Relaxed structures: Ta5Si3

Biaxial strain was applied to Ta5Si3 in the (110) plane. Positive strain is tensile. The atoms and the rest of the lattice relaxed, so that the only stress is the imposed one.

Ta5Si3 (I4/mcm), -1% biaxial strain in the (110) plane, relaxed in r2SCAN (VASP):
{"group": "Fmmm", "cell": {"a": 9.143, "b": 9.3, "c": 11.753}, "sites": [["Si", "8f", 0.25, 0.25, 0.25], ["Si", "8g", 0.1299, 0, 0], ["Si", "8h", 0, 0.1292, 0.5], ["Ta", "8e", 0.25, 0.25, 0], ["Ta", "16m", 0, 0.1648, 0.1495], ["Ta", "16n", 0.165, 0, 0.3498]]}

Ta5Si3 (I4/mcm), -1% biaxial strain in the (110) plane, relaxed in PBEsol (GPAW):
{"group": "Fmmm", "cell": {"a": 9.113, "b": 9.271, "c": 11.714}, "sites": [["Si", "8f", 0.25, 0.25, 0.25], ["Si", "8g", 0.1307, 0, 0], ["Si", "8h", 0, 0.13, 0.5], ["Ta", "8e", 0.25, 0.25, 0], ["Ta", "16m", 0, 0.1643, 0.15], ["Ta", "16n", 0.1645, 0, 0.3492]]}

Ta5Si3 (I4/mcm), -0.5% biaxial strain in the (110) plane, relaxed in r2SCAN (VASP):
{"group": "Fmmm", "cell": {"a": 9.189, "b": 9.268, "c": 11.812}, "sites": [["Si", "8f", 0.25, 0.25, 0.25], ["Si", "8g", 0.1297, 0, 0], ["Si", "8h", 0, 0.1294, 0.5], ["Ta", "8e", 0.25, 0.25, 0], ["Ta", "16m", 0, 0.1649, 0.1497], ["Ta", "16n", 0.165, 0, 0.35]]}

Ta5Si3 (I4/mcm), -0.5% biaxial strain in the (110) plane, relaxed in PBEsol (GPAW):
{"group": "Fmmm", "cell": {"a": 9.159, "b": 9.238, "c": 11.773}, "sites": [["Si", "8f", 0.25, 0.25, 0.25], ["Si", "8g", 0.1305, 0, 0], ["Si", "8h", 0, 0.1302, 0.5], ["Ta", "8e", 0.25, 0.25, 0], ["Ta", "16m", 0, 0.1644, 0.1502], ["Ta", "16n", 0.1645, 0, 0.3494]]}

Ta5Si3 (I4/mcm), +0.5% biaxial strain in the (110) plane, relaxed in r2SCAN (VASP):
{"group": "Fmmm", "cell": {"a": 9.204, "b": 9.282, "c": 11.931}, "sites": [["Si", "8f", 0.25, 0.25, 0.25], ["Si", "8g", 0.1298, 0, 0.5], ["Si", "8h", 0, 0.1294, 0], ["Ta", "8e", 0.25, 0.25, 0], ["Ta", "16m", 0, 0.165, 0.3504], ["Ta", "16n", 0.1651, 0, 0.15]]}

Ta5Si3 (I4/mcm), +0.5% biaxial strain in the (110) plane, relaxed in PBEsol (GPAW):
{"group": "Fmmm", "cell": {"a": 9.173, "b": 9.252, "c": 11.891}, "sites": [["Si", "8f", 0.25, 0.25, 0.25], ["Si", "8g", 0.1306, 0, 0.5], ["Si", "8h", 0, 0.1302, 0], ["Ta", "8e", 0.25, 0.25, 0], ["Ta", "16m", 0, 0.1645, 0.3498], ["Ta", "16n", 0.1646, 0, 0.1506]]}

Ta5Si3 (I4/mcm), +1% biaxial strain in the (110) plane, relaxed in r2SCAN (VASP):
{"group": "Fmmm", "cell": {"a": 9.172, "b": 9.328, "c": 11.99}, "sites": [["Si", "8f", 0.25, 0.25, 0.25], ["Si", "8g", 0.13, 0, 0.5], ["Si", "8h", 0, 0.1293, 0], ["Ta", "8e", 0.25, 0.25, 0], ["Ta", "16m", 0, 0.165, 0.3506], ["Ta", "16n", 0.1652, 0, 0.1503]]}

Ta5Si3 (I4/mcm), +1% biaxial strain in the (110) plane, relaxed in PBEsol (GPAW):
{"group": "Fmmm", "cell": {"a": 9.142, "b": 9.298, "c": 11.95}, "sites": [["Si", "8f", 0.25, 0.25, 0.25], ["Si", "8g", 0.1308, 0, 0.5], ["Si", "8h", 0, 0.13, 0], ["Ta", "8e", 0.25, 0.25, 0], ["Ta", "16m", 0, 0.1645, 0.35], ["Ta", "16n", 0.1647, 0, 0.1508]]}

Ta5Si3 (I4/mcm), +1% biaxial strain in the (110) plane, other dimensions held, relaxed in r2SCAN (VASP):
{"group": "Fmmm", "cell": {"a": 9.236, "b": 9.328, "c": 11.99}, "sites": [["Si", "8f", 0.25, 0.25, 0.25], ["Si", "8g", 0.1298, 0, 0.5], ["Si", "8h", 0, 0.1294, 0], ["Ta", "8e", 0.25, 0.25, 0], ["Ta", "16m", 0, 0.1651, 0.3505], ["Ta", "16n", 0.1652, 0, 0.15]]}

Ta5Si3 (I4/mcm), +1% biaxial strain in the (110) plane, other dimensions held, relaxed in PBEsol (GPAW):
{"group": "Fmmm", "cell": {"a": 9.206, "b": 9.298, "c": 11.95}, "sites": [["Si", "8f", 0.25, 0.25, 0.25], ["Si", "8g", 0.1307, 0, 0.5], ["Si", "8h", 0, 0.1302, 0], ["Ta", "8e", 0.25, 0.25, 0], ["Ta", "16m", 0, 0.1646, 0.3499], ["Ta", "16n", 0.1647, 0, 0.1506]]}
